Relaxed structures: Li5AgCu4

In Li5AgCu4, every Ag atom was replaced by Cd or Au. Each began in the structure of Li5AgCu4, and the atoms and the lattice relaxed within its symmetry.

Li5AgCu4 (Cmmm), relaxed in MS-B86bl (VASP):
{"group": "Cmmm", "cell": {"a": 3.76, "b": 19.747, "c": 3.748}, "sites": [["Ag", "2c", 0, 0.5, 0.5], ["Cu", "4i", 0, 0.2088, 0], ["Cu", "4j", 0, 0.2911, 0.5], ["Li", "2a", 0, 0, 0], ["Li", "4i", 0, 0.3864, 0], ["Li", "4j", 0, 0.1136, 0.5]]}

Li5AgCu4 (Cmmm), relaxed in HISS (our DFT code):
{"group": "Cmmm", "cell": {"a": 3.819, "b": 19.888, "c": 3.816}, "sites": [["Ag", "2c", 0, 0.5, 0.5], ["Cu", "4i", 0, 0.2084, 0], ["Cu", "4j", 0, 0.2916, 0.5], ["Li", "2a", 0, 0, 0], ["Li", "4i", 0, 0.3865, 0], ["Li", "4j", 0, 0.1137, 0.5]]}

Li5CdCu4 (Cmmm), relaxed in PBEsol (our DFT code):
{"group": "Cmmm", "cell": {"a": 3.734, "b": 19.929, "c": 3.746}, "sites": [["Cd", "2c", 0, 0.5, 0.5], ["Cu", "4i", 0, 0.2096, 0], ["Cu", "4j", 0, 0.2907, 0.5], ["Li", "2a", 0, 0, 0], ["Li", "4i", 0, 0.3834, 0], ["Li", "4j", 0, 0.1175, 0.5]]}

Li5CdCu4 (Cmmm), relaxed in HSE06 (our DFT code):
{"group": "Cmmm", "cell": {"a": 3.824, "b": 20.132, "c": 3.856}, "sites": [["Cd", "2c", 0, 0.5, 0.5], ["Cu", "4i", 0, 0.2098, 0], ["Cu", "4j", 0, 0.2908, 0.5], ["Li", "2a", 0, 0, 0], ["Li", "4i", 0, 0.3835, 0], ["Li", "4j", 0, 0.1179, 0.5]]}

Li5CdCu4 (Cmmm), relaxed in HISS (our DFT code):
{"group": "Cmmm", "cell": {"a": 3.83, "b": 20.209, "c": 3.873}, "sites": [["Cd", "2c", 0, 0.5, 0.5], ["Cu", "4i", 0, 0.2102, 0], ["Cu", "4j", 0, 0.2904, 0.5], ["Li", "2a", 0, 0, 0], ["Li", "4i", 0, 0.3834, 0], ["Li", "4j", 0, 0.1183, 0.5]]}

Li5CdCu4 (Cmmm), relaxed in LDA (SIESTA):
{"group": "Cmmm", "cell": {"a": 3.653, "b": 19.471, "c": 3.665}, "sites": [["Cd", "2c", 0, 0.5, 0.5], ["Cu", "4i", 0, 0.2086, 0], ["Cu", "4j", 0, 0.2919, 0.5], ["Li", "2a", 0, 0, 0], ["Li", "4i", 0, 0.3846, 0], ["Li", "4j", 0, 0.1162, 0.5]]}

Li5AuCu4 (Cmmm), relaxed in PBEsol (our DFT code):
{"group": "Cmmm", "cell": {"a": 3.698, "b": 19.145, "c": 3.695}, "sites": [["Au", "2c", 0, 0.5, 0.5], ["Cu", "4i", 0, 0.2068, 0], ["Cu", "4j", 0, 0.2932, 0.5], ["Li", "2a", 0, 0, 0], ["Li", "4i", 0, 0.3906, 0], ["Li", "4j", 0, 0.1095, 0.5]]}

Li5AuCu4 (Cmmm), relaxed in MS-B86bl (VASP):
{"group": "Cmmm", "cell": {"a": 3.721, "b": 19.334, "c": 3.729}, "sites": [["Au", "2c", 0, 0.5, 0.5], ["Cu", "4i", 0, 0.2069, 0], ["Cu", "4j", 0, 0.2932, 0.5], ["Li", "2a", 0, 0, 0], ["Li", "4i", 0, 0.3909, 0], ["Li", "4j", 0, 0.1093, 0.5]]}

Li5AuCu4 (Cmmm), relaxed in HSE06 (our DFT code):
{"group": "Cmmm", "cell": {"a": 3.79, "b": 19.303, "c": 3.783}, "sites": [["Au", "2c", 0, 0.5, 0.5], ["Cu", "4i", 0, 0.2065, 0], ["Cu", "4j", 0, 0.2935, 0.5], ["Li", "2a", 0, 0, 0], ["Li", "4i", 0, 0.3914, 0], ["Li", "4j", 0, 0.109, 0.5]]}

Li5AuCu4 (Cmmm), relaxed in HISS (our DFT code):
{"group": "Cmmm", "cell": {"a": 3.799, "b": 19.4, "c": 3.793}, "sites": [["Au", "2c", 0, 0.5, 0.5], ["Cu", "4i", 0, 0.2071, 0], ["Cu", "4j", 0, 0.2931, 0.5], ["Li", "2a", 0, 0, 0], ["Li", "4i", 0, 0.391, 0], ["Li", "4j", 0, 0.1094, 0.5]]}

Li5AuCu4 (Cmmm), relaxed in LDA (SIESTA):
{"group": "Cmmm", "cell": {"a": 3.626, "b": 18.744, "c": 3.621}, "sites": [["Au", "2c", 0, 0.5, 0.5], ["Cu", "4i", 0, 0.206, 0], ["Cu", "4j", 0, 0.2943, 0.5], ["Li", "2a", 0, 0, 0], ["Li", "4i", 0, 0.3909, 0], ["Li", "4j", 0, 0.1092, 0.5]]}
